Relaxed structures: CsNaMg2P2

In CsNaMg2P2, every P atom was replaced by As, Sb or Bi. Each began in the structure of CsNaMg2P2, and the atoms and the lattice relaxed within its symmetry.

CsNaMg2As2 (P4mm), relaxed in PBEsol (VASP):
{"group": "P4mm", "cell": {"a": 4.465, "c": 8.533}, "sites": [["As", "1a", 0, 0, 0.4314], ["As", "1b", 0.5, 0.5, 0.7894], ["Cs", "1a", 0, 0, 0.9957], ["Mg", "2c", 0, 0.5, 0.6188], ["Na", "1b", 0.5, 0.5, 0.3422]]}

CsNaMg2Sb2 (P4mm), relaxed in PBEsol (VASP):
{"group": "P4mm", "cell": {"a": 4.72, "c": 9.024}, "sites": [["Cs", "1a", 0, 0, 0.9925], ["Mg", "2c", 0, 0.5, 0.618], ["Na", "1b", 0.5, 0.5, 0.3481], ["Sb", "1a", 0, 0, 0.4214], ["Sb", "1b", 0.5, 0.5, 0.7984]]}

CsNaMg2Bi2 (P4mm), relaxed in PBEsol (VASP):
{"group": "P4mm", "cell": {"a": 4.803, "c": 9.15}, "sites": [["Bi", "1a", 0, 0, 0.4163], ["Bi", "1b", 0.5, 0.5, 0.8031], ["Cs", "1a", 0, 0, 0.9906], ["Mg", "2c", 0, 0.5, 0.618], ["Na", "1b", 0.5, 0.5, 0.3503]]}

CsNaMg2As2 (P4mm), held on the lattice of CsNaMg2P2, relaxed in r2SCAN (VASP):
{"group": "P4mm", "cell": {"a": 4.37, "c": 8.545}, "sites": [["As", "1a", 0, 0, 0.4294], ["As", "1b", 0.5, 0.5, 0.7876], ["Cs", "1a", 0, 0, 0.0027], ["Mg", "2c", 0, 0.5, 0.6176], ["Na", "1b", 0.5, 0.5, 0.3416]]}

CsNaMg2As2 (P4mm), held on the lattice of CsNaMg2P2, relaxed in PBEsol (VASP):
{"group": "P4mm", "cell": {"a": 4.358, "c": 8.335}, "sites": [["As", "1a", 0, 0, 0.4266], ["As", "1b", 0.5, 0.5, 0.7983], ["Cs", "1a", 0, 0, 0.0014], ["Mg", "2c", 0, 0.5, 0.6199], ["Na", "1b", 0.5, 0.5, 0.3304]]}
